Relaxed structures: CuI

In CuI, every Cu atom was replaced by Li, Ag or Au. Each began in the structure of CuI, and the atoms and the lattice relaxed within its symmetry.

AgI (P63mc), relaxed in PBE:
{"group": "P6_3mc", "cell": {"a": 4.685, "c": 7.662}, "sites": [["Ag", "2b", "1/3", "2/3", 0.3749], ["I", "2b", "1/3", "2/3", 0.0001]]}

AuI (P63mc), relaxed in PBE:
{"group": "P6_3mc", "cell": {"a": 4.63, "c": 7.493}, "sites": [["Au", "2b", "1/3", "2/3", 0.3795], ["I", "2b", "1/3", "2/3", 0.9955]]}
